Relaxed structures: Zr2Al

In Zr2Al, a fraction x of the Zr atoms was replaced by Hf. Every composition used one cell of 12 atoms with 8 of these sites, and the atoms and the lattice relaxed.

Zr2Al (Amm2), relaxed in r2SCAN (our DFT code):
{"group": "Amm2", "cell": {"a": 4.783, "b": 9.575, "c": 5.532}, "sites": [["Al", "4d", 0, 0.1668, 0.5001], ["Zr", "2a", 0, 0, 0], ["Zr", "2b", 0.5, 0, 0.3811], ["Zr", "4e", 0.5, 0.1906, 0.8094]]}

Zr2Al (Amm2), relaxed in PBEsol (our DFT code):
{"group": "Amm2", "cell": {"a": 4.783, "b": 9.425, "c": 5.443}, "sites": [["Al", "4d", 0, 0.1667, 0.5], ["Zr", "2a", 0, 0, 0.9999], ["Zr", "2b", 0.5, 0, 0.3771], ["Zr", "4e", 0.5, 0.1886, 0.8115]]}

Zr2Al (Amm2), relaxed in BEEF-vdW (VASP):
{"group": "Amm2", "cell": {"a": 4.795, "b": 9.581, "c": 5.535}, "sites": [["Al", "4d", 0, 0.1668, 0.5001], ["Zr", "2a", 0, 0, 0.9999], ["Zr", "2b", 0.5, 0, 0.3769], ["Zr", "4e", 0.5, 0.1885, 0.8115]]}

Zr2Al (Amm2), relaxed in r2SCAN+D3(BJ) (our DFT code):
{"group": "Amm2", "cell": {"a": 4.766, "b": 9.51, "c": 5.494}, "sites": [["Al", "4d", 0, 0.1667, 0.5], ["Zr", "2a", 0, 0, 0.9999], ["Zr", "2b", 0.5, 0, 0.3804], ["Zr", "4e", 0.5, 0.1903, 0.8098]]}

Zr2Al (Amm2), relaxed in HISS (our DFT code):
{"group": "Amm2", "cell": {"a": 4.71, "b": 9.659, "c": 5.58}, "sites": [["Al", "4d", 0, 0.167, 0.5002], ["Zr", "2a", 0, 0, 0], ["Zr", "2b", 0.5, 0, 0.3839], ["Zr", "4e", 0.5, 0.1922, 0.8078]]}

Zr2Al (Amm2), relaxed in HSE06 (our DFT code):
{"group": "Amm2", "cell": {"a": 4.725, "b": 9.633, "c": 5.569}, "sites": [["Al", "4d", 0, 0.1667, 0.5001], ["Zr", "2a", 0, 0, 0.9999], ["Zr", "2b", 0.5, 0, 0.3826], ["Zr", "4e", 0.5, 0.1914, 0.8086]]}

Hf3Zr5Al4 (Cm), relaxed in PBEsol (our DFT code):
{"group": "Cm", "cell": {"a": 10.832, "b": 9.512, "c": 5.417, "beta": 119.64}, "sites": [["Al", "2a", 0.1632, 0, 0.6608], ["Al", "2a", 0.1733, 0.5, 0.6698], ["Al", "2a", 0.3269, 0, 0.3305], ["Al", "2a", 0.3376, 0.5, 0.3413], ["Hf", "2a", 0.4983, 0.5, 0.9993], ["Hf", "4b", 0.3139, 0.2489, 0.6279], ["Zr", "2a", 0.498, 0, 0.9927], ["Zr", "4b", 0, 0.2544, 0.3748], ["Zr", "4b", 0.1874, 0.2514, 0.0002]]}

Hf3Zr5Al4 (Cm), relaxed in BEEF-vdW (VASP):
{"group": "Cm", "cell": {"a": 10.989, "b": 9.557, "c": 5.495, "beta": 119.62}, "sites": [["Al", "2a", 0.1623, 0, 0.6597], ["Al", "2a", 0.1742, 0.5, 0.6708], ["Al", "2a", 0.3258, 0, 0.3295], ["Al", "2a", 0.3386, 0.5, 0.3422], ["Hf", "2a", 0.4984, 0.5, 0.9998], ["Hf", "4b", 0.3138, 0.2487, 0.6277], ["Zr", "2a", 0.4979, 0, 0.9922], ["Zr", "4b", 0.0001, 0.2553, 0.3749], ["Zr", "4b", 0.1875, 0.2517, 0.0003]]}

Hf3Zr5Al4 (Cm), relaxed in r2SCAN+D3(BJ) (our DFT code):
{"group": "Cm", "cell": {"a": 10.919, "b": 9.473, "c": 5.46, "beta": 119.6}, "sites": [["Al", "2a", 0.16, 0, 0.658], ["Al", "2a", 0.1781, 0.5, 0.6726], ["Al", "2a", 0.3217, 0, 0.3259], ["Al", "2a", 0.3417, 0.5, 0.347], ["Hf", "2a", 0.4983, 0.5, 0.0011], ["Hf", "4b", 0.3118, 0.2475, 0.6238], ["Zr", "2a", 0.4976, 0, 0.9898], ["Zr", "4b", 0.1895, 0.2534, 0.0002], ["Zr", "4b", 0.5, 0.2417, 0.3788]]}

Hf3Zr5Al4 (Cm), relaxed in HISS (our DFT code):
{"group": "Cm", "cell": {"a": 11.086, "b": 9.381, "c": 5.546, "beta": 119.66}, "sites": [["Al", "2a", 0.1579, 0, 0.6573], ["Al", "2a", 0.1797, 0.5, 0.6746], ["Al", "2a", 0.3196, 0, 0.3217], ["Al", "2a", 0.3437, 0.5, 0.3481], ["Hf", "2a", 0.4988, 0.5, 0.0027], ["Hf", "4b", 0.3093, 0.2462, 0.6188], ["Zr", "2a", 0.4978, 0, 0.9907], ["Zr", "4b", 0, 0.2611, 0.3834], ["Zr", "4b", 0.1919, 0.2551, 0.0004]]}

HfZrAl (Pm), relaxed in r2SCAN (our DFT code):
{"group": "Pm", "cell": {"a": 5.453, "b": 4.792, "c": 5.458, "beta": 119.63}, "sites": [["Al", "1a", 0.3354, 0, 0.6632], ["Al", "1a", 0.6634, 0, 0.3349], ["Hf", "1a", 0.004, 0, 0.004], ["Hf", "1b", 0.373, 0.5, 0.3732], ["Zr", "1b", 0, 0.5, 0.6245], ["Zr", "1b", 0.6242, 0.5, 0.0002]]}

HfZrAl (Pm), relaxed in PBEsol (our DFT code):
{"group": "Pm", "cell": {"a": 5.392, "b": 4.776, "c": 5.395, "beta": 119.68}, "sites": [["Al", "1a", 0.3346, 0, 0.6639], ["Al", "1a", 0.6643, 0, 0.3348], ["Hf", "1a", 0.0035, 0, 0.0035], ["Hf", "1b", 0.3696, 0.5, 0.3697], ["Zr", "1b", 0.0001, 0.5, 0.628], ["Zr", "1b", 0.6278, 0.5, 0.0001]]}

HfZrAl (Pm), relaxed in BEEF-vdW (VASP):
{"group": "Pm", "cell": {"a": 5.468, "b": 4.803, "c": 5.468, "beta": 119.64}, "sites": [["Al", "1a", 0.3351, 0, 0.6639], ["Al", "1a", 0.6638, 0, 0.3352], ["Hf", "1a", 0.0035, 0, 0.0036], ["Hf", "1b", 0.3693, 0.5, 0.3692], ["Zr", "1b", 0, 0.5, 0.6282], ["Zr", "1b", 0.6283, 0.5, 0]]}

HfZrAl (Pm), relaxed in r2SCAN+D3(BJ) (our DFT code):
{"group": "Pm", "cell": {"a": 5.423, "b": 4.774, "c": 5.424, "beta": 119.63}, "sites": [["Al", "1a", 0.3369, 0, 0.6642], ["Al", "1a", 0.6645, 0, 0.3371], ["Hf", "1a", 0.9959, 0, 0.9962], ["Hf", "1b", 0.6277, 0.5, 0.6276], ["Zr", "1b", 0.3751, 0.5, 0.9998], ["Zr", "1b", 0.9999, 0.5, 0.3751]]}

HfZrAl (Pm), relaxed in HISS (our DFT code):
{"group": "Pm", "cell": {"a": 5.509, "b": 4.727, "c": 5.515, "beta": 119.67}, "sites": [["Al", "1a", 0.3353, 0, 0.6645], ["Al", "1a", 0.6643, 0, 0.3345], ["Hf", "1a", 0.0031, 0, 0.0032], ["Hf", "1b", 0.3769, 0.5, 0.377], ["Zr", "1b", 0.6205, 0.5, 0], ["Zr", "1b", 0.9999, 0.5, 0.6208]]}

HfZrAl (Pm), relaxed in HSE06 (our DFT code):
{"group": "Pm", "cell": {"a": 5.5, "b": 4.748, "c": 5.502, "beta": 119.66}, "sites": [["Al", "1a", 0.3356, 0, 0.6645], ["Al", "1a", 0.6638, 0, 0.3349], ["Hf", "1a", 0.003, 0, 0.0033], ["Hf", "1b", 0.3754, 0.5, 0.3752], ["Zr", "1b", 0, 0.5, 0.6222], ["Zr", "1b", 0.6222, 0.5, 0.9999]]}

Hf7ZrAl4 (Cm), relaxed in PBEsol (our DFT code):
{"group": "Cm", "cell": {"a": 10.767, "b": 9.468, "c": 5.399, "beta": 119.93}, "sites": [["Al", "4b", 0.084, 0.2506, 0.3357], ["Al", "4b", 0.4163, 0.2495, 0.6645], ["Hf", "2a", 0.0648, 0.5, 0.6299], ["Hf", "2a", 0.0649, 0, 0.6297], ["Hf", "2a", 0.2496, 0.5, 0.3693], ["Hf", "2a", 0.2502, 0, 0.3709], ["Hf", "2a", 0.4351, 0, 0.9999], ["Hf", "4b", 0.2491, 0.2496, 0.9999], ["Zr", "2a", 0.4363, 0.5, 0]]}

Hf7ZrAl4 (Cm), relaxed in BEEF-vdW (VASP):
{"group": "Cm", "cell": {"a": 10.904, "b": 9.532, "c": 5.469, "beta": 119.92}, "sites": [["Al", "4b", 0.0839, 0.2506, 0.3355], ["Al", "4b", 0.4164, 0.2495, 0.6647], ["Hf", "2a", 0.0649, 0.5, 0.6301], ["Hf", "2a", 0.0652, 0, 0.6301], ["Hf", "2a", 0.2497, 0.5, 0.3693], ["Hf", "2a", 0.2503, 0, 0.3705], ["Hf", "2a", 0.435, 0, 0.9999], ["Hf", "4b", 0.2491, 0.2498, 0.9999], ["Zr", "2a", 0.4362, 0.5, 0.0001]]}

Hf7ZrAl4 (Cm), relaxed in r2SCAN+D3(BJ) (our DFT code):
{"group": "Cm", "cell": {"a": 10.811, "b": 9.462, "c": 5.424, "beta": 119.9}, "sites": [["Al", "4b", 0.084, 0.2507, 0.336], ["Al", "4b", 0.4162, 0.2493, 0.664], ["Hf", "2a", 0.0633, 0, 0.6265], ["Hf", "2a", 0.0635, 0.5, 0.627], ["Hf", "2a", 0.2497, 0.5, 0.3722], ["Hf", "2a", 0.2503, 0, 0.3743], ["Hf", "2a", 0.4369, 0, 0], ["Hf", "4b", 0.249, 0.2494, 0.9999], ["Zr", "2a", 0.4378, 0.5, 0]]}

Hf7ZrAl4 (Cm), relaxed in HISS (our DFT code):
{"group": "Cm", "cell": {"a": 10.974, "b": 9.407, "c": 5.508, "beta": 119.95}, "sites": [["Al", "4b", 0.0837, 0.2505, 0.3353], ["Al", "4b", 0.4165, 0.2496, 0.6651], ["Hf", "2a", 0.0608, 0.5, 0.6214], ["Hf", "2a", 0.061, 0, 0.6219], ["Hf", "2a", 0.2498, 0.5, 0.3774], ["Hf", "2a", 0.2502, 0, 0.3786], ["Hf", "2a", 0.4393, 0, 0.9997], ["Hf", "4b", 0.2493, 0.2499, 0.0001], ["Zr", "2a", 0.44, 0.5, 0.0001]]}

Hf2Al (Amm2), relaxed in r2SCAN (our DFT code):
{"group": "Amm2", "cell": {"a": 4.735, "b": 9.421, "c": 5.44}, "sites": [["Al", "4d", 0, 0.1669, 0.5001], ["Hf", "2a", 0, 0, 0.9998], ["Hf", "2b", 0.5, 0, 0.374], ["Hf", "4e", 0.5, 0.187, 0.813]]}

Hf2Al (Amm2), relaxed in PBEsol (our DFT code):
{"group": "Amm2", "cell": {"a": 4.722, "b": 9.331, "c": 5.39}, "sites": [["Al", "4d", 0, 0.1666, 0.5001], ["Hf", "2a", 0, 0, 0], ["Hf", "2b", 0.5, 0, 0.3704], ["Hf", "4e", 0.5, 0.1852, 0.8147]]}

Hf2Al (Amm2), relaxed in BEEF-vdW (VASP):
{"group": "Amm2", "cell": {"a": 4.755, "b": 9.449, "c": 5.457}, "sites": [["Al", "4d", 0, 0.1667, 0.5], ["Hf", "2a", 0, 0, 0], ["Hf", "2b", 0.5, 0, 0.3702], ["Hf", "4e", 0.5, 0.1851, 0.8149]]}

Hf2Al (Amm2), relaxed in r2SCAN+D3(BJ) (our DFT code):
{"group": "Amm2", "cell": {"a": 4.72, "b": 9.37, "c": 5.412}, "sites": [["Al", "4d", 0, 0.1667, 0.5001], ["Hf", "2a", 0, 0, 0.9999], ["Hf", "2b", 0.5, 0, 0.3735], ["Hf", "4e", 0.5, 0.1868, 0.8132]]}

Hf2Al (Amm2), relaxed in HISS (our DFT code):
{"group": "Amm2", "cell": {"a": 4.696, "b": 9.502, "c": 5.49}, "sites": [["Al", "4d", 0, 0.1669, 0.5001], ["Hf", "2a", 0, 0, 0.9998], ["Hf", "2b", 0.5, 0, 0.3783], ["Hf", "4e", 0.5, 0.1892, 0.8108]]}
